Crystal record: Mg2PbSnTe4 (Pmm2)

This crystal was built from Mg2PbSnSe4 (Pmm2; itself made from PbSe by substitution) by replacing Se by Te.

HSE06: hybrid DFT (our DFT code), gave the structure
r2SCAN: meta-GGA DFT (our DFT code), relaxed for itself
MACE-MPA-0: machine-learned potential, relaxed for itself

Computing times, on virtual CPUs of a shared AMD EPYC server
Method | k-points | One run
HSE06 (our DFT code) | 7×5×3 | 61 s on 4 CPUs
HSE06 (VASP) | 4×3×2 | not given
r2SCAN (our DFT code) | 7×5×3 | 49 s on 1 CPU
r2SCAN+rVV10 (our DFT code) | 7×5×3 | 39 s on 1 CPU
SCAN+rVV10 (VASP) | 7×5×3 | not given
DD-r2SCANH (VASP) | 4×3×2 | not given
MACE-MPA-0 | n/a | under 1 s on 1 CPU
One run is the wall time to compute the 8-atom cell from scratch, at fixed geometry with those k-points, plus any analysis of its bands, orbitals and charges, which differs between methods. One run of DD-r2SCANH (VASP) leaves out the run for its permittivity. Semilocal runs correct the energies, forces and stresses of HSE06 (VASP) for a coarse k-mesh, and a single run's time leaves them out.

Spin-orbit coupling is left out of the properties listed below, though the crystal holds Pb and Te.

The crystal is orthorhombic (Pmm2). Its primitive cell in fractional coordinates:
a, b, c = 4.356, 6.276, 8.775 Å; α, β, γ = 90°, 90°, 90°
Mg 0 0 0.9987
Mg 0.5 0.5 0.7537
Te 0 0.5 0.9795
Te 0.5 0 0.2273
Te 0 0.5 0.5242
Te 0.5 0 0.762
Sn 0 0 0.508
Pb 0.5 0.5 0.2467

Mg has 6 Te at 2.94 to 3.14 Å; Sn has 6 Te at 3.12 to 3.29 Å.

Property | Method and value
Band gap (eV) | HSE06 gives 0.73, r2SCAN gives 0.62
Formation energy (eV/atom) | HSE06 gives −0.642, r2SCAN gives −0.656, MACE-MPA-0 gives −0.581
Volume per atom (Å³) | HSE06 gives 29.99, r2SCAN gives 30.25, MACE-MPA-0 gives 30.62
Harmonic-mean hole mass (m_e) | r2SCAN gives 0.24
Highest TO phonon at Γ (cm⁻¹) | r2SCAN gives 192, MACE-MPA-0 gives 184

In HSE06 the gap is indirect; the conduction edge is mainly Sn p and Mg s. LDA in the program VASP disagrees on the band gap, giving 0.24 eV. PBEsol in our DFT code disagrees on the band gap, giving 0.32 eV.

At 0 K, PBEsol in our DFT code finds no imaginary vibration at the zone centre, though r2SCAN finds it unstable, with imaginary vibration at the zone centre (down to 31i cm⁻¹).